Relaxed structures: ZrPdZn11

One point defect at a time was put into ZrPdZn11: Zn vacancy (next to 2 Pd and 8 Zn); Zn vacancy (next to 10 Zn); Pd-on-Zn antisite (next to 1 Pd, 9 Zn and 2 Zr). The perfect cell has 26 atoms. Its lattice was held, and the atoms relaxed.

ZrPdZn11 (P-1), relaxed in r2SCAN:
{"group": "P-1", "cell": {"a": 5.067, "b": 6.635, "c": 6.641, "alpha": 81.74, "beta": 67.57, "gamma": 67.89}, "sites": [["Pd", "1c", 0, 0.5, 0], ["Zn", "1b", 0, 0, 0.5], ["Zn", "1e", 0.5, 0.5, 0], ["Zn", "1f", 0.5, 0, 0.5], ["Zn", "2i", 0.0058, 0.351, 0.6502], ["Zn", "2i", 0.2927, 0.2104, 0.2123], ["Zn", "2i", 0.3431, 0.6492, 0.6504], ["Zn", "2i", 0.4952, 0.7896, 0.2122], ["Zr", "1a", 0, 0, 0]]}

ZrPdZn11 (P-1), relaxed in PBEsol:
{"group": "P-1", "cell": {"a": 5.044, "b": 6.599, "c": 6.61, "alpha": 81.75, "beta": 67.57, "gamma": 67.92}, "sites": [["Pd", "1c", 0, 0.5, 0], ["Zn", "1b", 0, 0, 0.5], ["Zn", "1e", 0.5, 0.5, 0], ["Zn", "1f", 0.5, 0, 0.5], ["Zn", "2i", 0.0062, 0.3505, 0.6506], ["Zn", "2i", 0.2932, 0.2098, 0.2118], ["Zn", "2i", 0.3424, 0.6497, 0.6508], ["Zn", "2i", 0.4951, 0.7902, 0.2117], ["Zr", "1a", 0, 0, 0]]}

ZrPdZn11 (P-1), relaxed in r2SCAN+D3(BJ)-ATM:
{"group": "P-1", "cell": {"a": 5.045, "b": 6.61, "c": 6.616, "alpha": 81.75, "beta": 67.59, "gamma": 67.89}, "sites": [["Pd", "1c", 0, 0.5, 0], ["Zn", "1b", 0, 0, 0.5], ["Zn", "1e", 0.5, 0.5, 0], ["Zn", "1f", 0.5, 0, 0.5], ["Zn", "2i", 0.0062, 0.3509, 0.65], ["Zn", "2i", 0.2928, 0.2104, 0.2123], ["Zn", "2i", 0.3446, 0.6489, 0.6498], ["Zn", "2i", 0.4947, 0.7896, 0.2124], ["Zr", "1a", 0, 0, 0]]}

A neutral Zn vacancy (next to 2 Pd and 8 Zn) in ZrPdZn11 (P-1), 26-atom cell, relaxed in r2SCAN:
25
Lattice="2.5336 -6.1391 -0.0039 2.5788 0 6.1435 -7.6007 -6.1391 0.0116" pbc="T T T"
Zn -3.8 -9.173 0.024
Zr -2.534 -6.139 0.004
Zn -3.8 -3.07 0.006
Zn 1.267 -3.07 -0.002
Zr 0 0 0
Zn 0.005 -7.458 1.289
Zn -0.016 -4.85 1.273
Zn -5.195 -7.386 1.38
Zn -5.167 -4.867 1.379
Zn -2.579 -8.305 2.184
Zn -2.604 -4.004 2.167
Zn 2.578 -4.04 2.18
Zn 0.025 -2.058 2.169
Pd 1.314 -6.112 3.05
Pd -3.803 -6.166 3.101
Zn -1.244 -6.139 3.076
Zn -2.513 -10.22 3.982
Zn 0.115 -8.274 3.984
Zn -5.067 -8.238 3.972
Zn 0.09 -3.973 3.967
Zn 2.679 -7.411 4.772
Zn 2.707 -4.892 4.771
Zn -2.472 -7.428 4.878
Zn -2.493 -4.82 4.862
Zn 1.311 -3.105 6.127

A neutral Zn vacancy (next to 2 Pd and 8 Zn) in ZrPdZn11 (P-1), 26-atom cell, relaxed in PBEsol:
25
Lattice="2.5219 -6.1097 -0.0027 2.5697 0 6.1118 -7.5658 -6.1097 0.0081" pbc="T T T"
Zn -3.782 -9.125 0.026
Zr -2.522 -6.11 0.003
Zn -3.783 -3.055 0.004
Zn 1.261 -3.055 -0.001
Zr 0 0 0
Zn 0.007 -7.418 1.272
Zn -0.013 -4.832 1.258
Zn -5.181 -7.349 1.377
Zn -5.15 -4.845 1.374
Zn -2.563 -8.257 2.168
Zn -2.586 -3.987 2.151
Zn 2.563 -4.026 2.166
Zn 0.018 -2.053 2.154
Pd 1.307 -6.087 3.035
Pd -3.781 -6.133 3.082
Zn -1.237 -6.11 3.059
Zn 0.089 -3.963 3.949
Zn -2.492 -10.166 3.964
Zn -5.038 -8.193 3.951
Zn 0.112 -8.233 3.966
Zn 2.676 -7.375 4.744
Zn 2.707 -4.87 4.74
Zn -2.481 -4.801 4.845
Zn -2.461 -7.387 4.859
Zn 1.308 -3.095 6.091

A neutral Zn vacancy (next to 2 Pd and 8 Zn) in ZrPdZn11 (P-1), 26-atom cell, relaxed in r2SCAN+D3(BJ)-ATM:
25
Lattice="2.5227 -6.1166 -0.004 2.5672 0 6.1199 -7.568 -6.1166 0.0121" pbc="T T T"
Zn -3.783 -9.139 0.025
Zr -2.523 -6.117 0.004
Zn -3.784 -3.058 0.006
Zn 1.261 -3.058 -0.002
Zr 0 0 0
Zn 0.003 -7.431 1.284
Zn -0.017 -4.83 1.269
Zn -5.172 -7.361 1.375
Zn -5.145 -4.848 1.375
Zn -2.564 -8.273 2.175
Zn -2.589 -3.988 2.16
Zn 2.57 -4.022 2.171
Zn 0.024 -2.059 2.161
Pd 1.314 -6.09 3.035
Pd -3.792 -6.143 3.093
Zn -1.239 -6.117 3.064
Zn 2.52 -2.095 3.944
Zn -2.502 -10.174 3.967
Zn 0.111 -8.245 3.968
Zn 0.086 -3.96 3.953
Zn 2.667 -7.385 4.753
Zn 2.694 -4.872 4.753
Zn -2.482 -4.802 4.844
Zn -2.461 -7.403 4.859
Zn 1.305 -3.094 6.103

A neutral Zn vacancy (next to 10 Zn) in ZrPdZn11 (P-1), 26-atom cell, relaxed in r2SCAN:
25
Lattice="2.5336 -6.1391 -0.0039 2.5788 0 6.1435 -7.6007 -6.1391 0.0116" pbc="T T T"
Zn -1.383 -9.162 0.004
Zr -2.545 -6.04 0.012
Zn -1.267 -3.07 0.002
Zn -4.929 -7.534 1.264
Zn -0.053 -7.427 1.298
Zn -5.173 -4.806 1.259
Zn 0.015 -4.806 1.309
Zn -4.995 -10.159 2.086
Zn -2.563 -8.283 2.139
Zn -0.047 -2.179 2.144
Zn -2.658 -3.943 2.18
Zn 1.293 -0.075 3.01
Pd -3.778 -6.139 3.079
Zn -1.248 -6.064 3.138
Pd 1.289 -6.139 3.072
Zn -2.458 -10.134 4.016
Zn -4.898 -8.335 3.979
Zn 0.093 -3.96 4.003
Zn -0.027 -8.258 4.069
Zn 2.564 -7.472 4.834
Zn 2.632 -4.851 4.845
Zn -2.382 -7.472 4.9
Zn -2.626 -4.744 4.895
Zr 2.59 -0.099 6.135
Zn -3.639 -9.255 6.151

A neutral Zn vacancy (next to 10 Zn) in ZrPdZn11 (P-1), 26-atom cell, relaxed in PBEsol:
25
Lattice="2.5219 -6.1097 -0.0027 2.5697 0 6.1118 -7.5658 -6.1097 0.0081" pbc="T T T"
Zn -1.383 -9.113 0.006
Zr -2.534 -6.012 0.012
Zn -1.261 -3.055 0.001
Zn -4.907 -7.492 1.247
Zn -0.051 -7.393 1.291
Zn -5.149 -4.778 1.256
Zn 0.015 -4.79 1.294
Zn -4.98 -10.111 2.074
Zn -2.561 -8.244 2.121
Zn -0.041 -2.166 2.129
Zn -2.629 -3.93 2.161
Zn 1.289 -0.072 2.996
Pd -3.759 -6.11 3.061
Pd 1.285 -6.11 3.056
Zn -1.241 -6.038 3.119
Zn -2.435 -10.085 3.999
Zn -4.889 -8.29 3.961
Zn -0.016 -8.218 4.046
Zn 0.088 -3.944 3.986
Zn 2.555 -7.429 4.818
Zn 2.621 -4.827 4.821
Zn -2.37 -7.442 4.867
Zn -2.611 -4.727 4.875
Zn -3.613 -9.216 6.114
Zr 2.581 -0.098 6.102

A neutral Zn vacancy (next to 10 Zn) in ZrPdZn11 (P-1), 26-atom cell, relaxed in r2SCAN+D3(BJ)-ATM:
25
Lattice="2.5227 -6.1166 -0.004 2.5672 0 6.1199 -7.568 -6.1166 0.0121" pbc="T T T"
Zn -1.38 -9.125 0.005
Zr -2.537 -6.02 0.013
Zn -1.261 -3.058 0.002
Zn -4.913 -7.505 1.259
Zn -0.051 -7.401 1.293
Zn -5.153 -4.782 1.256
Zn 0.011 -4.789 1.303
Zn -4.977 -10.118 2.082
Zn -2.557 -8.255 2.131
Zn -0.039 -2.172 2.135
Zn -2.636 -3.929 2.17
Zn 1.288 -0.07 3
Pd -3.762 -6.117 3.068
Pd 1.284 -6.117 3.06
Zn -1.243 -6.046 3.124
Zn -2.444 -10.094 4.001
Zn -4.887 -8.304 3.966
Zn -0.024 -8.231 4.05
Zn 0.083 -3.945 3.989
Zn 2.556 -7.444 4.817
Zn 2.618 -4.832 4.827
Zn -2.371 -7.451 4.88
Zn -2.61 -4.728 4.878
Zn -3.621 -9.225 6.127
Zr 2.581 -0.096 6.111

A neutral Pd-on-Zn antisite (next to 1 Pd, 9 Zn and 2 Zr) in ZrPdZn11 (P-1), 26-atom cell, relaxed in r2SCAN:
26
Lattice="2.5336 -6.1391 -0.0039 2.5788 0 6.1435 -7.6007 -6.1391 0.0116" pbc="T T T"
Zn -3.789 -9.229 0.009
Zn -1.266 -9.196 0.036
Zr -7.555 -6.158 0.023
Zr -2.574 -6.156 0.026
Pd -5.164 -7.483 1.27
Zn 0.01 -7.453 1.306
Zn -5.055 -4.858 1.317
Zn -0.028 -4.859 1.269
Zn 2.502 -3.966 2.124
Zn -2.648 -8.268 2.169
Zn -2.515 -3.981 2.159
Zn -0.022 -2.142 2.15
Zn -3.764 -12.261 3.103
Zn -1.236 -6.159 3.074
Pd -3.752 -6.083 3.147
Pd 1.297 -6.099 3.063
Zn -2.44 -10.121 3.993
Zn -5.002 -8.254 3.954
Zn 0.112 -8.273 3.995
Zn 0.024 -3.985 3.996
Zn -2.457 -7.476 4.838
Zn 2.57 -7.425 4.865
Zn -2.441 -4.837 4.888
Zn 2.57 -4.848 4.853
Zn 1.317 -3.054 6.114
Zn 3.844 -3.131 6.082

A neutral Pd-on-Zn antisite (next to 1 Pd, 9 Zn and 2 Zr) in ZrPdZn11 (P-1), 26-atom cell, relaxed in PBEsol:
26
Lattice="2.5219 -6.1097 -0.0027 2.5697 0 6.1118 -7.5658 -6.1097 0.0081" pbc="T T T"
Zn -3.771 -9.188 0.008
Zn -1.26 -9.152 0.035
Zr -7.514 -6.131 0.021
Zr -2.566 -6.128 0.027
Pd -5.138 -7.449 1.264
Zn 0.012 -7.415 1.296
Zn -5.031 -4.84 1.302
Zn -0.028 -4.838 1.259
Zn -2.509 -3.964 2.145
Zn 2.487 -3.949 2.111
Zn -0.017 -2.128 2.136
Zn -2.631 -8.226 2.152
Pd 1.291 -6.07 3.048
Zn -3.746 -12.198 3.087
Pd -3.734 -6.058 3.127
Zn -1.229 -6.128 3.056
Zn -4.982 -8.212 3.933
Zn -2.421 -10.074 3.972
Zn 0.11 -8.231 3.977
Zn 0.029 -3.968 3.978
Zn -2.441 -7.437 4.815
Zn 2.559 -7.385 4.844
Zn 2.558 -4.825 4.832
Zn -2.426 -4.814 4.861
Zn 3.828 -3.115 6.047
Zn 1.314 -3.039 6.084

A neutral Pd-on-Zn antisite (next to 1 Pd, 9 Zn and 2 Zr) in ZrPdZn11 (P-1), 26-atom cell, relaxed in r2SCAN+D3(BJ)-ATM:
26
Lattice="2.5227 -6.1166 -0.004 2.5672 0 6.1199 -7.568 -6.1166 0.0121" pbc="T T T"
Zn -3.772 -9.196 0.008
Zn -1.26 -9.164 0.033
Zr -7.523 -6.137 0.025
Zr -2.564 -6.133 0.027
Pd -5.14 -7.453 1.264
Zn 0.006 -7.426 1.301
Zn -5.034 -4.834 1.316
Zn -0.029 -4.839 1.265
Zn 2.496 -3.95 2.116
Zn -0.024 -2.138 2.145
Zn -2.625 -8.241 2.161
Zn -2.504 -3.964 2.152
Zn -3.748 -12.217 3.093
Pd -3.736 -6.063 3.135
Zn -1.231 -6.133 3.062
Pd 1.291 -6.074 3.05
Zn -4.984 -8.228 3.94
Zn -2.43 -10.083 3.977
Zn 0.106 -8.243 3.978
Zn 0.021 -3.967 3.981
Zn -2.444 -7.453 4.816
Zn 2.558 -7.399 4.846
Zn 2.559 -4.829 4.835
Zn -2.432 -4.822 4.873
Zn 3.827 -3.12 6.059
Zn 1.311 -3.042 6.091
